Hexagonal Sr6GaAs5 from first principles

Sr6GaAs5 was built from Sr6GaN5 (P63/mcm) by replacing N by As.

Method
VASP relaxed the cell in PBEsol, with PBE PAW potentials (Ga_d, As, Sr_sv), a 520 eV cutoff, Gaussian smearing of 0.02 eV. That geometry also served for the hybrid HSE06@PBE (GPAW). A copy was also relaxed with the machine-learned potential PET-OMAD-S.

Computing times, on virtual CPUs of a shared server
Method | k-points | One run
PBEsol (VASP) | 3×3×1 | not given
HSE06@PBE (GPAW) | 2×2×1 | 3.8 min on 8 CPUs
PET-OMAD-S | n/a | under 1 s on 1 CPU
One run is the wall time to compute the 24-atom cell from scratch, at fixed geometry with those k-points, plus any analysis of its bands, orbitals and charges, which differs between methods.

The HSE06@PBE k-mesh misses a band edge, which was reached by a step of 0.17 eV along the PBEsol bands.

Structure
The crystal is hexagonal, P63/mcm (No. 193), with a = 7.765 Å, c = 15.237 Å. Its sites are As 6g (0, 0.3039, 1/4), 4d (1/3, 2/3, 0); Ga 2a (0, 0, 1/4); Sr 12k (0, 0.6175, 0.1231). Sr has 5 As at 3.06 to 3.33 Å; Ga has 3 As at 2.36 Å.

Properties
Property | Method and value
Band gap (eV) | PBEsol gives 0.53, HSE06@PBE gives 1.16
Formation energy (eV/atom) | PBEsol gives −1.030, PET-OMAD-S gives −1.043
Volume per atom (Å³) | PBEsol gives 33.15, PET-OMAD-S gives 33.27
Bulk modulus (GPa) | PET-OMAD-S gives 30
Harmonic-mean electron mass (m_e) | PBEsol gives 0.240
Harmonic-mean hole mass (m_e) | PBEsol gives 0.81

In PBEsol the gap is indirect; the valence edge is mainly As p.

Stability
At 0 K, PET-OMAD-S finds no imaginary vibration at the zone centre.